Relaxed structures: TiW

In TiW, every W atom was replaced by Mo, Ta or Re. Each began in the structure of TiW, and the atoms and the lattice relaxed within its symmetry.

TiTa (Cmmm), relaxed in LDA (VASP):
{"group": "Cmmm", "cell": {"a": 3.194, "b": 4.553, "c": 4.546}, "sites": [["Ta", "2c", 0, 0.5, 0.5], ["Ti", "2a", 0, 0, 0]]}

TiRe (Cmmm), relaxed in LDA (VASP):
{"group": "Cmmm", "cell": {"a": 3.049, "b": 4.494, "c": 4.231}, "sites": [["Re", "2c", 0, 0.5, 0.5], ["Ti", "2a", 0, 0, 0]]}

TiTa (Cmmm), held on the lattice of TiW, relaxed in LDA (VASP):
{"group": "Cmmm", "cell": {"a": 3.117, "b": 4.509, "c": 4.348}, "sites": [["Ta", "2c", 0, 0.5, 0.5], ["Ti", "2a", 0, 0, 0]]}
